Relaxed structures: MnS

Biaxial strain was applied to MnS in the (10-10) plane. Positive strain is tensile. The atoms and the rest of the lattice relaxed, so that the only stress is the imposed one.

MnS (R-3m), -1.5% biaxial strain in the (10-10) plane, spin-polarized, relaxed in PBEsol (VASP):
{"group": "C2/m", "cell": {"a": 6.039, "b": 3.52, "c": 3.537, "beta": 123.62}, "sites": [["Mn", "2a", 0, 0, 0], ["S", "2d", 0, 0.5, 0.5]]}

MnS (R-3m), +1.5% biaxial strain in the (10-10) plane, spin-polarized, relaxed in PBEsol (VASP):
{"group": "C2/m", "cell": {"a": 6.12, "b": 3.627, "c": 3.56, "beta": 124.68}, "sites": [["Mn", "2a", 0, 0, 0], ["S", "2d", 0, 0.5, 0.5]]}

MnS (R-3m), +3% biaxial strain in the (10-10) plane, spin-polarized, relaxed in PBEsol (VASP):
{"group": "C2/m", "cell": {"a": 6.054, "b": 3.68, "c": 3.578, "beta": 123.88}, "sites": [["Mn", "2a", 0, 0, 0], ["S", "2d", 0, 0.5, 0.5]]}

MnS (R-3m), +3% biaxial strain in the (10-10) plane, other dimensions held, spin-polarized, relaxed in PBEsol (VASP):
{"group": "C2/m", "cell": {"a": 6.189, "b": 3.68, "c": 3.617, "beta": 124.78}, "sites": [["Mn", "2a", 0, 0, 0], ["S", "2d", 0, 0.5, 0.5]]}
